Relaxed structures: In5Ga3P3Sb5

Biaxial strain was applied to In5Ga3P3Sb5 in the (100) plane. Positive strain is tensile. Indices refer to the conventional cell of the ordered crystal (Pm). The atoms and the rest of the lattice relaxed, so that the only stress is the imposed one.

In5Ga3P3Sb5 (Pm), relaxed in PBEsol (VASP):
{"group": "Pm", "cell": {"a": 7.493, "b": 4.332, "c": 14.368, "beta": 99.89}, "sites": [["Ga", "1a", 0.4888, 0, 0.5161], ["Ga", "1a", 0.9751, 0, 0.9845], ["Ga", "1b", 0.7701, 0.5, 0.7599], ["In", "1a", 0.2255, 0, 0.7483], ["In", "1a", 0.7483, 0, 0.2336], ["In", "1b", 0.0215, 0.5, 0.5098], ["In", "1b", 0.2513, 0.5, 0.2439], ["In", "1b", 0.5181, 0.5, 0.0028], ["P", "1a", 0.1977, 0, 0.5659], ["P", "1a", 0.7001, 0, 0.0531], ["P", "1a", 0.9204, 0, 0.8131], ["Sb", "1a", 0.4471, 0, 0.325], ["Sb", "1b", 0.1661, 0.5, 0.0475], ["Sb", "1b", 0.4467, 0.5, 0.8082], ["Sb", "1b", 0.6858, 0.5, 0.5738], ["Sb", "1b", 0.9375, 0.5, 0.3144]]}

In5Ga3P3Sb5 (Pm), -1.2% biaxial strain in the (100) plane, relaxed in r2SCAN (VASP):
{"group": "Pm", "cell": {"a": 7.6, "b": 4.293, "c": 14.268, "beta": 99.26}, "sites": [["Ga", "1a", 0.4882, 0, 0.5151], ["Ga", "1a", 0.974, 0, 0.9854], ["Ga", "1b", 0.7681, 0.5, 0.7587], ["In", "1a", 0.2258, 0, 0.7489], ["In", "1a", 0.7475, 0, 0.2356], ["In", "1b", 0.0223, 0.5, 0.5096], ["In", "1b", 0.2497, 0.5, 0.2441], ["In", "1b", 0.5179, 0.5, 0.0035], ["P", "1a", 0.1996, 0, 0.5658], ["P", "1a", 0.7006, 0, 0.0541], ["P", "1a", 0.9207, 0, 0.8135], ["Sb", "1a", 0.4461, 0, 0.324], ["Sb", "1b", 0.1665, 0.5, 0.0468], ["Sb", "1b", 0.4482, 0.5, 0.8085], ["Sb", "1b", 0.6862, 0.5, 0.5725], ["Sb", "1b", 0.9388, 0.5, 0.3141]]}

In5Ga3P3Sb5 (Pm), -1.2% biaxial strain in the (100) plane, relaxed in PBEsol (VASP):
{"group": "Pm", "cell": {"a": 7.566, "b": 4.28, "c": 14.195, "beta": 99.28}, "sites": [["Ga", "1a", 0.4886, 0, 0.5164], ["Ga", "1a", 0.9733, 0, 0.9849], ["Ga", "1b", 0.7697, 0.5, 0.7594], ["In", "1a", 0.225, 0, 0.7497], ["In", "1a", 0.7473, 0, 0.2349], ["In", "1b", 0.0229, 0.5, 0.5104], ["In", "1b", 0.2503, 0.5, 0.2433], ["In", "1b", 0.5174, 0.5, 0.0031], ["P", "1a", 0.1993, 0, 0.5663], ["P", "1a", 0.6996, 0, 0.0535], ["P", "1a", 0.9199, 0, 0.8129], ["Sb", "1a", 0.4469, 0, 0.3247], ["Sb", "1b", 0.1659, 0.5, 0.046], ["Sb", "1b", 0.4479, 0.5, 0.8076], ["Sb", "1b", 0.6866, 0.5, 0.5726], ["Sb", "1b", 0.9394, 0.5, 0.3143]]}

In5Ga3P3Sb5 (Pm), +1.2% biaxial strain in the (100) plane, relaxed in r2SCAN (VASP):
{"group": "Pm", "cell": {"a": 7.472, "b": 4.397, "c": 14.615, "beta": 100.46}, "sites": [["Ga", "1a", 0.4894, 0, 0.515], ["Ga", "1a", 0.9759, 0, 0.9849], ["Ga", "1b", 0.7675, 0.5, 0.7591], ["In", "1a", 0.2263, 0, 0.7467], ["In", "1a", 0.7496, 0, 0.2339], ["In", "1b", 0.021, 0.5, 0.5083], ["In", "1b", 0.2527, 0.5, 0.245], ["In", "1b", 0.5185, 0.5, 0.0028], ["P", "1a", 0.1974, 0, 0.5652], ["P", "1a", 0.7003, 0, 0.0537], ["P", "1a", 0.9211, 0, 0.8141], ["Sb", "1a", 0.4467, 0, 0.3247], ["Sb", "1b", 0.1661, 0.5, 0.0491], ["Sb", "1b", 0.4455, 0.5, 0.8095], ["Sb", "1b", 0.6856, 0.5, 0.5742], ["Sb", "1b", 0.9365, 0.5, 0.3139]]}

In5Ga3P3Sb5 (Pm), +1.2% biaxial strain in the (100) plane, relaxed in PBEsol (VASP):
{"group": "Pm", "cell": {"a": 7.424, "b": 4.384, "c": 14.54, "beta": 100.54}, "sites": [["Ga", "1a", 0.4888, 0, 0.5158], ["Ga", "1a", 0.9763, 0, 0.9842], ["Ga", "1b", 0.7703, 0.5, 0.7603], ["In", "1a", 0.226, 0, 0.747], ["In", "1a", 0.75, 0, 0.2327], ["In", "1b", 0.0201, 0.5, 0.5092], ["In", "1b", 0.253, 0.5, 0.2445], ["In", "1b", 0.5184, 0.5, 0.0025], ["P", "1a", 0.196, 0, 0.5654], ["P", "1a", 0.7001, 0, 0.0528], ["P", "1a", 0.9209, 0, 0.8135], ["Sb", "1a", 0.4477, 0, 0.3252], ["Sb", "1b", 0.1658, 0.5, 0.0488], ["Sb", "1b", 0.4454, 0.5, 0.8089], ["Sb", "1b", 0.6849, 0.5, 0.5748], ["Sb", "1b", 0.9363, 0.5, 0.3144]]}

In5Ga3P3Sb5 (Pm), +2.4% biaxial strain in the (100) plane, relaxed in r2SCAN (VASP):
{"group": "Pm", "cell": {"a": 7.412, "b": 4.449, "c": 14.788, "beta": 101.1}, "sites": [["Ga", "1a", 0.4884, 0, 0.5155], ["Ga", "1a", 0.9775, 0, 0.9847], ["Ga", "1b", 0.768, 0.5, 0.7595], ["In", "1a", 0.2266, 0, 0.7461], ["In", "1a", 0.7506, 0, 0.233], ["In", "1b", 0.0192, 0.5, 0.5078], ["In", "1b", 0.2543, 0.5, 0.245], ["In", "1b", 0.5196, 0.5, 0.0022], ["P", "1a", 0.195, 0, 0.565], ["P", "1a", 0.7009, 0, 0.0534], ["P", "1a", 0.9215, 0, 0.8144], ["Sb", "1a", 0.4471, 0, 0.3253], ["Sb", "1b", 0.1667, 0.5, 0.0497], ["Sb", "1b", 0.4445, 0.5, 0.8097], ["Sb", "1b", 0.6843, 0.5, 0.5751], ["Sb", "1b", 0.9359, 0.5, 0.3136]]}

In5Ga3P3Sb5 (Pm), +2.4% biaxial strain in the (100) plane, relaxed in PBEsol (VASP):
{"group": "Pm", "cell": {"a": 7.363, "b": 4.435, "c": 14.713, "beta": 101.23}, "sites": [["Ga", "1a", 0.4883, 0, 0.5155], ["Ga", "1a", 0.9773, 0, 0.9841], ["Ga", "1b", 0.7696, 0.5, 0.76], ["In", "1a", 0.2263, 0, 0.746], ["In", "1a", 0.7513, 0, 0.2322], ["In", "1b", 0.0191, 0.5, 0.5084], ["In", "1b", 0.2547, 0.5, 0.2451], ["In", "1b", 0.5191, 0.5, 0.0025], ["P", "1a", 0.1943, 0, 0.5652], ["P", "1a", 0.7004, 0, 0.0529], ["P", "1a", 0.9212, 0, 0.814], ["Sb", "1a", 0.4484, 0, 0.3254], ["Sb", "1b", 0.1659, 0.5, 0.0498], ["Sb", "1b", 0.4443, 0.5, 0.8096], ["Sb", "1b", 0.684, 0.5, 0.5752], ["Sb", "1b", 0.9356, 0.5, 0.3141]]}

In5Ga3P3Sb5 (Pm), +2.4% biaxial strain in the (100) plane, other dimensions held, relaxed in r2SCAN (VASP):
{"group": "Pm", "cell": {"a": 7.544, "b": 4.449, "c": 14.788, "beta": 100.09}, "sites": [["Ga", "1a", 0.4893, 0, 0.5148], ["Ga", "1a", 0.976, 0, 0.9851], ["Ga", "1b", 0.7673, 0.5, 0.7588], ["In", "1a", 0.2282, 0, 0.7468], ["In", "1a", 0.7501, 0, 0.2342], ["In", "1b", 0.0211, 0.5, 0.508], ["In", "1b", 0.2523, 0.5, 0.245], ["In", "1b", 0.5186, 0.5, 0.0026], ["P", "1a", 0.1973, 0, 0.5653], ["P", "1a", 0.7, 0, 0.0541], ["P", "1a", 0.9221, 0, 0.8143], ["Sb", "1a", 0.445, 0, 0.324], ["Sb", "1b", 0.1659, 0.5, 0.0494], ["Sb", "1b", 0.4457, 0.5, 0.8099], ["Sb", "1b", 0.6852, 0.5, 0.5742], ["Sb", "1b", 0.9359, 0.5, 0.3137]]}

In5Ga3P3Sb5 (Pm), +2.4% biaxial strain in the (100) plane, other dimensions held, relaxed in PBEsol (VASP):
{"group": "Pm", "cell": {"a": 7.498, "b": 4.435, "c": 14.713, "beta": 100.13}, "sites": [["Ga", "1a", 0.4889, 0, 0.5152], ["Ga", "1a", 0.9767, 0, 0.9844], ["Ga", "1b", 0.7693, 0.5, 0.7598], ["In", "1a", 0.2278, 0, 0.7469], ["In", "1a", 0.7506, 0, 0.2332], ["In", "1b", 0.0205, 0.5, 0.5089], ["In", "1b", 0.2523, 0.5, 0.2446], ["In", "1b", 0.5189, 0.5, 0.0026], ["P", "1a", 0.1962, 0, 0.5655], ["P", "1a", 0.7002, 0, 0.0534], ["P", "1a", 0.9219, 0, 0.8137], ["Sb", "1a", 0.4457, 0, 0.3242], ["Sb", "1b", 0.1659, 0.5, 0.0492], ["Sb", "1b", 0.4453, 0.5, 0.8095], ["Sb", "1b", 0.6845, 0.5, 0.5747], ["Sb", "1b", 0.9354, 0.5, 0.3142]]}
